Relaxed structures: In2Si2O7

In In2Si2O7, one In atom in 6 was replaced by Mn, Ag or Bi. All runs used one cell of 33 atoms, in which the atoms and the lattice relaxed.

Mn substituting for In in In2Si2O7 (C2/m), 1 in 6, spin-polarized, relaxed in HSE06:
{"group": "C2", "cell": {"a": 12.769, "b": 8.544, "c": 7.143, "beta": 94.7}, "sites": [["In", "2b", 0, 0.9767, 0.5], ["In", "4c", 0.1626, 0.857, 0.1629], ["In", "4c", 0.1692, 0.472, 0.1715], ["Mn", "2b", 0, 0.3554, 0.5], ["O", "2a", 0, 0.1866, 0], ["O", "4c", 0.001, 0.5022, 0.2935], ["O", "4c", 0.0046, 0.8164, 0.2742], ["O", "4c", 0.0527, 0.1813, 0.6626], ["O", "4c", 0.1055, 0.657, 0.9991], ["O", "4c", 0.1584, 0.0098, 0.3961], ["O", "4c", 0.1607, 0.3229, 0.3962], ["O", "4c", 0.1646, 0.0127, 0.9322], ["O", "4c", 0.1714, 0.6668, 0.6727], ["O", "4c", 0.177, 0.3252, 0.9376], ["O", "4c", 0.2255, 0.6664, 0.3335], ["Si", "4c", 0.0647, 0.6587, 0.7764], ["Si", "4c", 0.1019, 0.1755, 0.8812], ["Si", "4c", 0.228, 0.1667, 0.4481]]}

Mn substituting for In in In2Si2O7 (C2/m), 1 in 6, spin-polarized, relaxed in PBEsol:
{"group": "C2", "cell": {"a": 12.755, "b": 8.549, "c": 7.16, "beta": 94.47}, "sites": [["In", "2b", 0, 0.976, 0.5], ["In", "4c", 0.1625, 0.8578, 0.1624], ["In", "4c", 0.169, 0.4711, 0.1723], ["Mn", "2b", 0, 0.3557, 0.5], ["O", "2a", 0, 0.1869, 0], ["O", "4c", 0.0017, 0.5008, 0.2931], ["O", "4c", 0.0049, 0.8174, 0.2726], ["O", "4c", 0.0526, 0.1819, 0.6607], ["O", "4c", 0.105, 0.6565, 0.001], ["O", "4c", 0.1584, 0.0082, 0.3979], ["O", "4c", 0.16, 0.3241, 0.3987], ["O", "4c", 0.1649, 0.0114, 0.9298], ["O", "4c", 0.1715, 0.667, 0.6733], ["O", "4c", 0.1772, 0.327, 0.9359], ["O", "4c", 0.2262, 0.6667, 0.3315], ["Si", "4c", 0.0642, 0.6582, 0.7777], ["Si", "4c", 0.1023, 0.1757, 0.8796], ["Si", "4c", 0.2276, 0.1668, 0.4494]]}

Mn substituting for In in In2Si2O7 (C2/m), 1 in 6, spin-polarized, relaxed in r2SCAN:
{"group": "C2", "cell": {"a": 12.753, "b": 8.542, "c": 7.161, "beta": 94.79}, "sites": [["In", "2b", 0, 0.9761, 0.5], ["In", "4c", 0.1627, 0.8576, 0.1628], ["In", "4c", 0.1687, 0.4714, 0.1718], ["Mn", "2b", 0, 0.3557, 0.5], ["O", "2a", 0, 0.187, 0], ["O", "4c", 0.0015, 0.5022, 0.2921], ["O", "4c", 0.0046, 0.8167, 0.2732], ["O", "4c", 0.0525, 0.181, 0.6626], ["O", "4c", 0.1058, 0.6571, 0.9991], ["O", "4c", 0.1586, 0.0093, 0.3974], ["O", "4c", 0.1607, 0.323, 0.3978], ["O", "4c", 0.1647, 0.0125, 0.931], ["O", "4c", 0.1713, 0.6666, 0.6727], ["O", "4c", 0.1769, 0.3257, 0.9364], ["O", "4c", 0.2251, 0.6664, 0.3334], ["Si", "4c", 0.0648, 0.6588, 0.777], ["Si", "4c", 0.1018, 0.1756, 0.8807], ["Si", "4c", 0.2283, 0.1666, 0.4488]]}

Mn substituting for In in In2Si2O7 (C2/m), 1 in 6, spin-polarized, relaxed in r2SCAN+rVV10:
{"group": "C2", "cell": {"a": 12.71, "b": 8.514, "c": 7.154, "beta": 94.76}, "sites": [["In", "2b", 0, 0.9754, 0.5], ["In", "4c", 0.1627, 0.8582, 0.1627], ["In", "4c", 0.1686, 0.4706, 0.172], ["Mn", "2b", 0, 0.3557, 0.5], ["O", "2a", 0, 0.1869, 0], ["O", "4c", 0.0014, 0.5018, 0.2916], ["O", "4c", 0.0046, 0.8174, 0.2722], ["O", "4c", 0.0523, 0.1807, 0.6621], ["O", "4c", 0.1058, 0.657, 0.9999], ["O", "4c", 0.1587, 0.0087, 0.3982], ["O", "4c", 0.1603, 0.3236, 0.3993], ["O", "4c", 0.1649, 0.0119, 0.93], ["O", "4c", 0.1717, 0.6675, 0.6736], ["O", "4c", 0.1769, 0.3263, 0.9356], ["O", "4c", 0.2248, 0.6664, 0.3329], ["Si", "4c", 0.0648, 0.6588, 0.7779], ["Si", "4c", 0.1019, 0.1754, 0.88], ["Si", "4c", 0.2282, 0.1667, 0.4496]]}

Ag substituting for In in In2Si2O7 (C2/m), 1 in 6, spin-polarized, relaxed in HSE06:
{"group": "C2", "cell": {"a": 12.638, "b": 8.654, "c": 7.237, "beta": 93.87}, "sites": [["Ag", "2b", 0, 0.3516, 0.5], ["In", "2b", 0, 0.972, 0.5], ["In", "4c", 0.1643, 0.4759, 0.1666], ["In", "4c", 0.1668, 0.8588, 0.1662], ["O", "2a", 0, 0.1711, 0], ["O", "4c", 0.0036, 0.5096, 0.2674], ["O", "4c", 0.0059, 0.8207, 0.2717], ["O", "4c", 0.058, 0.162, 0.6684], ["O", "4c", 0.1094, 0.6676, 0.9986], ["O", "4c", 0.1604, 0.3231, 0.3962], ["O", "4c", 0.1609, 0.0109, 0.3952], ["O", "4c", 0.1685, 0.6713, 0.6673], ["O", "4c", 0.1722, 0.0125, 0.9389], ["O", "4c", 0.1727, 0.3232, 0.9384], ["O", "4c", 0.2249, 0.6664, 0.3337], ["Si", "4c", 0.064, 0.6664, 0.7827], ["Si", "4c", 0.1042, 0.1681, 0.8844], ["Si", "4c", 0.2286, 0.1662, 0.4517]]}

Ag substituting for In in In2Si2O7 (C2/m), 1 in 6, spin-polarized, relaxed in PBEsol:
{"group": "C2", "cell": {"a": 12.636, "b": 8.663, "c": 7.26, "beta": 93.6}, "sites": [["Ag", "2b", 0, 0.3536, 0.5], ["In", "2b", 0, 0.972, 0.5], ["In", "4c", 0.1647, 0.4749, 0.1665], ["In", "4c", 0.1668, 0.8596, 0.1668], ["O", "2a", 0, 0.1721, 0], ["O", "4c", 0.0041, 0.5081, 0.2643], ["O", "4c", 0.0058, 0.8223, 0.27], ["O", "4c", 0.0594, 0.1618, 0.6662], ["O", "4c", 0.1091, 0.6678, 0.0006], ["O", "4c", 0.1607, 0.0095, 0.397], ["O", "4c", 0.1616, 0.3246, 0.397], ["O", "4c", 0.1681, 0.6695, 0.6673], ["O", "4c", 0.1723, 0.0114, 0.9376], ["O", "4c", 0.1731, 0.3246, 0.9364], ["O", "4c", 0.2249, 0.6663, 0.3322], ["Si", "4c", 0.0633, 0.6662, 0.7845], ["Si", "4c", 0.1045, 0.1683, 0.8828], ["Si", "4c", 0.2284, 0.1661, 0.453]]}

Ag substituting for In in In2Si2O7 (C2/m), 1 in 6, spin-polarized, relaxed in r2SCAN:
{"group": "C2", "cell": {"a": 12.64, "b": 8.647, "c": 7.262, "beta": 94.05}, "sites": [["Ag", "2b", 0, 0.3535, 0.5], ["In", "2b", 0, 0.9719, 0.5], ["In", "4c", 0.1648, 0.4752, 0.1661], ["In", "4c", 0.1668, 0.8595, 0.167], ["O", "2a", 0, 0.1727, 0], ["O", "4c", 0.0042, 0.5093, 0.2639], ["O", "4c", 0.0056, 0.8213, 0.2706], ["O", "4c", 0.0582, 0.1614, 0.6686], ["O", "4c", 0.11, 0.6682, 0.9987], ["O", "4c", 0.161, 0.0105, 0.3967], ["O", "4c", 0.1621, 0.3233, 0.3958], ["O", "4c", 0.1676, 0.6688, 0.6668], ["O", "4c", 0.1719, 0.0126, 0.9386], ["O", "4c", 0.1728, 0.3239, 0.9365], ["O", "4c", 0.2243, 0.6663, 0.3339], ["Si", "4c", 0.064, 0.6663, 0.7838], ["Si", "4c", 0.1038, 0.1685, 0.884], ["Si", "4c", 0.2294, 0.1658, 0.4519]]}

Ag substituting for In in In2Si2O7 (C2/m), 1 in 6, spin-polarized, relaxed in r2SCAN+rVV10:
{"group": "C2", "cell": {"a": 12.601, "b": 8.613, "c": 7.256, "beta": 94.07}, "sites": [["Ag", "2b", 0, 0.354, 0.5], ["In", "2b", 0, 0.9711, 0.5], ["In", "4c", 0.1648, 0.4744, 0.1662], ["In", "4c", 0.1668, 0.8602, 0.1669], ["O", "2a", 0, 0.1726, 0], ["O", "4c", 0.0039, 0.5084, 0.2634], ["O", "4c", 0.0056, 0.8218, 0.2697], ["O", "4c", 0.0578, 0.1616, 0.668], ["O", "4c", 0.1101, 0.668, 0.9993], ["O", "4c", 0.161, 0.0099, 0.3975], ["O", "4c", 0.162, 0.3241, 0.3971], ["O", "4c", 0.1679, 0.6694, 0.6671], ["O", "4c", 0.1719, 0.0119, 0.9374], ["O", "4c", 0.1728, 0.3245, 0.9356], ["O", "4c", 0.2241, 0.6663, 0.3334], ["Si", "4c", 0.0641, 0.6662, 0.7844], ["Si", "4c", 0.1037, 0.1685, 0.8832], ["Si", "4c", 0.2294, 0.1659, 0.4527]]}

Bi substituting for In in In2Si2O7 (C2/m), 1 in 6, relaxed in HSE06:
{"group": "C2", "cell": {"a": 12.65, "b": 8.718, "c": 7.335, "beta": 94.69}, "sites": [["Bi", "2b", 0, 0.3652, 0.5], ["In", "2b", 0, 0.9722, 0.5], ["In", "4c", 0.1685, 0.8608, 0.1722], ["In", "4c", 0.1705, 0.4796, 0.156], ["O", "2a", 0, 0.1726, 0], ["O", "4c", 0.0055, 0.8224, 0.2741], ["O", "4c", 0.0134, 0.515, 0.2355], ["O", "4c", 0.0568, 0.161, 0.6707], ["O", "4c", 0.1173, 0.6803, 0.9929], ["O", "4c", 0.1536, 0.6403, 0.6516], ["O", "4c", 0.1624, 0.0111, 0.3961], ["O", "4c", 0.1709, 0.326, 0.929], ["O", "4c", 0.1722, 0.0168, 0.9463], ["O", "4c", 0.1724, 0.3161, 0.3768], ["O", "4c", 0.2253, 0.6675, 0.3366], ["Si", "4c", 0.0603, 0.6674, 0.7882], ["Si", "4c", 0.1031, 0.1691, 0.8853], ["Si", "4c", 0.2365, 0.1617, 0.4463]]}

Bi substituting for In in In2Si2O7 (C2/m), 1 in 6, relaxed in PBEsol:
{"group": "C2", "cell": {"a": 12.641, "b": 8.716, "c": 7.358, "beta": 94.53}, "sites": [["Bi", "2b", 0, 0.3676, 0.5], ["In", "2b", 0, 0.972, 0.5], ["In", "4c", 0.1681, 0.8617, 0.1724], ["In", "4c", 0.1711, 0.4788, 0.1557], ["O", "2a", 0, 0.1753, 0], ["O", "4c", 0.0057, 0.8232, 0.2727], ["O", "4c", 0.0133, 0.5126, 0.234], ["O", "4c", 0.0569, 0.1613, 0.6691], ["O", "4c", 0.1176, 0.6799, 0.9937], ["O", "4c", 0.1528, 0.6385, 0.6496], ["O", "4c", 0.1621, 0.0097, 0.3983], ["O", "4c", 0.1714, 0.3281, 0.9268], ["O", "4c", 0.1716, 0.0158, 0.9453], ["O", "4c", 0.1725, 0.3172, 0.3779], ["O", "4c", 0.2258, 0.6674, 0.3344], ["Si", "4c", 0.0601, 0.6668, 0.7891], ["Si", "4c", 0.1032, 0.17, 0.8837], ["Si", "4c", 0.2364, 0.1616, 0.4479]]}

Bi substituting for In in In2Si2O7 (C2/m), 1 in 6, relaxed in r2SCAN:
{"group": "C2", "cell": {"a": 12.637, "b": 8.703, "c": 7.354, "beta": 94.81}, "sites": [["Bi", "2b", 0, 0.3673, 0.5], ["In", "2b", 0, 0.9719, 0.5], ["In", "4c", 0.1681, 0.8616, 0.1724], ["In", "4c", 0.1711, 0.4791, 0.1554], ["O", "2a", 0, 0.1755, 0], ["O", "4c", 0.0053, 0.8221, 0.2733], ["O", "4c", 0.0134, 0.5138, 0.2328], ["O", "4c", 0.0564, 0.1614, 0.6704], ["O", "4c", 0.1185, 0.6804, 0.9922], ["O", "4c", 0.1529, 0.6379, 0.6503], ["O", "4c", 0.1623, 0.0104, 0.3979], ["O", "4c", 0.1711, 0.3273, 0.9267], ["O", "4c", 0.1713, 0.017, 0.9457], ["O", "4c", 0.1732, 0.316, 0.3766], ["O", "4c", 0.225, 0.6675, 0.3363], ["Si", "4c", 0.0606, 0.6666, 0.7886], ["Si", "4c", 0.1027, 0.1702, 0.8846], ["Si", "4c", 0.2371, 0.1612, 0.447]]}

Bi substituting for In in In2Si2O7 (C2/m), 1 in 6, relaxed in r2SCAN+rVV10:
{"group": "C2", "cell": {"a": 12.591, "b": 8.663, "c": 7.352, "beta": 94.81}, "sites": [["Bi", "2b", 0, 0.3691, 0.5], ["In", "2b", 0, 0.9715, 0.5], ["In", "4c", 0.1677, 0.8625, 0.1724], ["In", "4c", 0.1716, 0.4784, 0.155], ["O", "2a", 0, 0.1778, 0], ["O", "4c", 0.0052, 0.8222, 0.2726], ["O", "4c", 0.0134, 0.5124, 0.2304], ["O", "4c", 0.0558, 0.1622, 0.6696], ["O", "4c", 0.1195, 0.6805, 0.9918], ["O", "4c", 0.1521, 0.6358, 0.6485], ["O", "4c", 0.1622, 0.0096, 0.3994], ["O", "4c", 0.1706, 0.0169, 0.945], ["O", "4c", 0.1714, 0.3288, 0.9249], ["O", "4c", 0.1736, 0.3162, 0.3766], ["O", "4c", 0.225, 0.6675, 0.3354], ["Si", "4c", 0.0607, 0.6659, 0.7891], ["Si", "4c", 0.1025, 0.1713, 0.8835], ["Si", "4c", 0.2373, 0.1608, 0.448]]}
